Relaxed structures: ZrTe

In ZrTe, one Zr atom in 18 was replaced by Na, Ag or W. All runs used one cell of 36 atoms, in which the atoms and the lattice relaxed.

Na substituting for Zr in ZrTe (P-6m2), 1 in 18, relaxed in r2SCAN:
{"group": "R3m", "cell": {"a": 11.485, "c": 23.209}, "sites": [["Na", "3a", 0, 0, 0.667], ["Te", "9b", 0.2208, 0.1104, 0.4173], ["Te", "9b", 0.2209, 0.1104, 0.249], ["Te", "9b", 0.2212, 0.4423, 0.2487], ["Te", "9b", 0.2212, 0.4423, 0.4184], ["Te", "9b", 0.2216, 0.4432, 0.584], ["Te", "9b", 0.2216, 0.4433, 0.7491], ["Zr", "3a", 0, 0, 0.1655], ["Zr", "3a", 0, 0, 0.3332], ["Zr", "3a", 0, 0, 0.501], ["Zr", "3a", 0, 0, 0.8334], ["Zr", "3a", 0, 0, 0.9999], ["Zr", "18c", 0.0013, 0.3335, 0.1667], ["Zr", "18c", 0.0057, 0.3361, 0]]}

Na substituting for Zr in ZrTe (P-6m2), 1 in 18, relaxed in PBEsol:
{"group": "R3m", "cell": {"a": 11.281, "c": 23.092}, "sites": [["Na", "3a", 0, 0, 0.0003], ["Te", "9b", 0.2208, 0.1104, 0.5824], ["Te", "9b", 0.2209, 0.1104, 0.7506], ["Te", "9b", 0.2214, 0.4428, 0.5821], ["Te", "9b", 0.2214, 0.4428, 0.7517], ["Te", "9b", 0.2215, 0.443, 0.9174], ["Te", "9b", 0.2216, 0.4432, 0.0825], ["Zr", "3a", 0, 0, 0.1669], ["Zr", "3a", 0, 0, 0.3332], ["Zr", "3a", 0, 0, 0.4988], ["Zr", "3a", 0, 0, 0.6666], ["Zr", "3a", 0, 0, 0.8342], ["Zr", "18c", 0.0012, 0.3334, 0.5], ["Zr", "18c", 0.0051, 0.3364, 0.3333]]}

Na substituting for Zr in ZrTe (P-6m2), 1 in 18, relaxed in HSE06:
{"group": "R3m", "cell": {"a": 11.37, "c": 23.132}, "sites": [["Na", "3a", 0, 0, 0.6669], ["Te", "9b", 0.2211, 0.1106, 0.2492], ["Te", "9b", 0.2212, 0.1106, 0.4171], ["Te", "9b", 0.2215, 0.4429, 0.584], ["Te", "9b", 0.2216, 0.4432, 0.2486], ["Te", "9b", 0.2216, 0.4433, 0.4185], ["Te", "9b", 0.2217, 0.4433, 0.7492], ["Zr", "3a", 0, 0, 0.1656], ["Zr", "3a", 0, 0, 0.3332], ["Zr", "3a", 0, 0, 0.5005], ["Zr", "3a", 0, 0, 0.8338], ["Zr", "3a", 0, 0, 0.9999], ["Zr", "18c", 0.0012, 0.3335, 0.1667], ["Zr", "18c", 0.0045, 0.336, 0]]}

Ag substituting for Zr in ZrTe (P-6m2), 1 in 18, relaxed in r2SCAN:
{"group": "R3m", "cell": {"a": 11.467, "c": 23.212}, "sites": [["Ag", "3a", 0, 0, 0.6675], ["Te", "9b", 0.2215, 0.443, 0.4191], ["Te", "9b", 0.2216, 0.4431, 0.5841], ["Te", "9b", 0.2217, 0.4434, 0.2479], ["Te", "9b", 0.2217, 0.1109, 0.2498], ["Te", "9b", 0.2219, 0.4437, 0.7492], ["Te", "9b", 0.2221, 0.111, 0.4165], ["Zr", "3a", 0, 0, 0.166], ["Zr", "3a", 0, 0, 0.3333], ["Zr", "3a", 0, 0, 0.4998], ["Zr", "3a", 0, 0, 0.834], ["Zr", "3a", 0, 0, 0.9999], ["Zr", "18c", 0.0003, 0.3348, 0.8333], ["Zr", "18c", 0.0007, 0.3313, 0.3333]]}

Ag substituting for Zr in ZrTe (P-6m2), 1 in 18, relaxed in PBEsol:
{"group": "R3m", "cell": {"a": 11.248, "c": 23.125}, "sites": [["Ag", "3a", 0, 0, 0.6675], ["Te", "9b", 0.2214, 0.4428, 0.5841], ["Te", "9b", 0.2217, 0.1109, 0.5811], ["Te", "9b", 0.2219, 0.111, 0.2499], ["Te", "9b", 0.2219, 0.4438, 0.7492], ["Te", "9b", 0.222, 0.4441, 0.083], ["Te", "9b", 0.2221, 0.4443, 0.4191], ["Zr", "3a", 0, 0, 0.1661], ["Zr", "3a", 0, 0, 0.3333], ["Zr", "3a", 0, 0, 0.4991], ["Zr", "3a", 0, 0, 0.8345], ["Zr", "3a", 0, 0, 0.9998], ["Zr", "18c", 0.0003, 0.3348, 0.8333], ["Zr", "18c", 0.0006, 0.3362, 0]]}

Ag substituting for Zr in ZrTe (P-6m2), 1 in 18, relaxed in HSE06:
{"group": "R3m", "cell": {"a": 11.343, "c": 23.173}, "sites": [["Ag", "3a", 0, 0, 0.001], ["Te", "9b", 0.2212, 0.4425, 0.9175], ["Te", "9b", 0.2216, 0.1108, 0.9139], ["Te", "9b", 0.2218, 0.4436, 0.4161], ["Te", "9b", 0.2219, 0.4438, 0.0824], ["Te", "9b", 0.2221, 0.111, 0.5834], ["Te", "9b", 0.2221, 0.4442, 0.7531], ["Zr", "3a", 0, 0, 0.1684], ["Zr", "3a", 0, 0, 0.3331], ["Zr", "3a", 0, 0, 0.4993], ["Zr", "3a", 0, 0, 0.6667], ["Zr", "3a", 0, 0, 0.832], ["Zr", "18c", 0.0006, 0.3351, 0.1666], ["Zr", "18c", 0.0032, 0.3334, "2/3"]]}

W substituting for Zr in ZrTe (P-6m2), 1 in 18, relaxed in r2SCAN:
{"group": "R3m", "cell": {"a": 11.4, "c": 23.054}, "sites": [["Te", "9b", 0.2175, 0.1087, 0.5848], ["Te", "9b", 0.2177, 0.1088, 0.7481], ["Te", "9b", 0.221, 0.1105, 0.917], ["Te", "9b", 0.2214, 0.4429, 0.9168], ["Te", "9b", 0.2221, 0.4441, 0.083], ["Te", "9b", 0.2222, 0.4444, 0.7504], ["W", "3a", 0, 0, 0.6666], ["Zr", "3a", 0, 0, 0.0005], ["Zr", "3a", 0, 0, 0.1675], ["Zr", "3a", 0, 0, 0.3329], ["Zr", "3a", 0, 0, 0.4992], ["Zr", "3a", 0, 0, 0.8333], ["Zr", "18c", 0.0003, 0.3315, 0.6666], ["Zr", "18c", 0.0023, 0.3338, 0.5]]}

W substituting for Zr in ZrTe (P-6m2), 1 in 18, relaxed in PBEsol:
{"group": "R3m", "cell": {"a": 11.19, "c": 22.986}, "sites": [["Te", "9b", 0.2178, 0.1089, 0.9179], ["Te", "9b", 0.218, 0.109, 0.0818], ["Te", "9b", 0.2211, 0.1105, 0.2503], ["Te", "9b", 0.2214, 0.4429, 0.2502], ["Te", "9b", 0.222, 0.444, 0.4162], ["Te", "9b", 0.2221, 0.111, 0.4171], ["W", "3a", 0, 0, 0.9999], ["Zr", "3a", 0, 0, 0.1668], ["Zr", "3a", 0, 0, 0.3338], ["Zr", "3a", 0, 0, 0.5008], ["Zr", "3a", 0, 0, 0.6663], ["Zr", "3a", 0, 0, 0.8324], ["Zr", "18c", 0.0005, 0.3313, 0], ["Zr", "18c", 0.002, 0.3336, 0.8333]]}

W substituting for Zr in ZrTe (P-6m2), 1 in 18, relaxed in HSE06:
{"group": "R3m", "cell": {"a": 11.305, "c": 22.918}, "sites": [["Te", "9b", 0.2173, 0.1087, 0.9182], ["Te", "9b", 0.2177, 0.1088, 0.0814], ["Te", "9b", 0.2208, 0.1104, 0.2503], ["Te", "9b", 0.2213, 0.4427, 0.2501], ["Te", "9b", 0.222, 0.444, 0.4163], ["Te", "9b", 0.2222, 0.1111, 0.4171], ["W", "3a", 0, 0, 0.9999], ["Zr", "3a", 0, 0, 0.1666], ["Zr", "3a", 0, 0, 0.3339], ["Zr", "3a", 0, 0, 0.5009], ["Zr", "3a", 0, 0, 0.6662], ["Zr", "3a", 0, 0, 0.8324], ["Zr", "18c", 0.0006, 0.3315, 0], ["Zr", "18c", 0.0025, 0.3339, 0.8333]]}
